Pd3PtNi4Ge2Ti2 (I4mm)

Pd3PtNi4Ge2Ti2 was derived from Pd2Ni2GeSi (P4mm) by replacing Si by Ti, then replacing 25% of the Pd by Pt in an ordered pattern.

We optimised the atoms and lattice with plane-wave r2SCAN in VASP, keeping the symmetry. We then ran optPBE-vdW (VASP) on the result. For comparison we relaxed it with the machine-learned potential MACE-MPA-0.

Computing times, on virtual CPUs of a shared Intel Xeon server
Method | k-points | One run
r2SCAN (VASP) | 7×7×7 | not given
r2SCAN (GPAW) | 7×7×7 | 23 min on 8 CPUs
optPBE-vdW (VASP) | 7×7×7 | not given
MACE-MPA-0 | n/a | under 1 s on 1 CPU
One run is the wall time to compute the 12-atom cell from scratch, at fixed geometry with those k-points, plus any analysis of its bands, orbitals and charges, which differs between methods.

A machine-learned potential finds that this structure, once disturbed, distorts and gains at least 70 meV per atom. The properties listed below are for a state with no moment on Ni. optPBE-vdW is a nonlocal van der Waals functional whose exchange was fitted to molecular dimers. The density of states is a broadened average over interpolated bands, and can be 20% or more from the value at the Fermi level itself. A review of the runs doubts the density of states, as the average over energy may be far from the value at the Fermi level itself, and can even change the other way.

The crystal is tetragonal (I4mm). Its primitive cell in POSCAR format:
Pd3PtNi4Ge2Ti2
1.0
-3.6325 3.6325 0
-3.6325 -3.6325 0
3.6325 0 6.3323
Ti Ni Ge Pt Pd
2 4 2 1 3
Direct
0.121 0.621 0.242
0.621 0.121 0.242
0.7445 0.7445 0.9896
0.2451 0.2451 0.9896
0.2451 0.7445 0.9896
0.7445 0.2451 0.9896
0.3695 0.3695 0.7391
0.8697 0.8697 0.7394
0.1731 0.1731 0.3461
0.6737 0.6737 0.3473
0.3202 0.8202 0.6404
0.8202 0.3202 0.6404

At 0 K, MACE-MPA-0 finds it unstable against strain.

Method | Formation energy (eV/atom) | Volume per atom (Å³) | Density of states within 0.4 eV of E_F (states/eV per atom)
r2SCAN | −0.394 | 13.93 | 0.50
MACE-MPA-0 | −0.429 | 14.23 | n/a
optPBE-vdW | n/a | n/a | 0.56

It has no band gap in r2SCAN.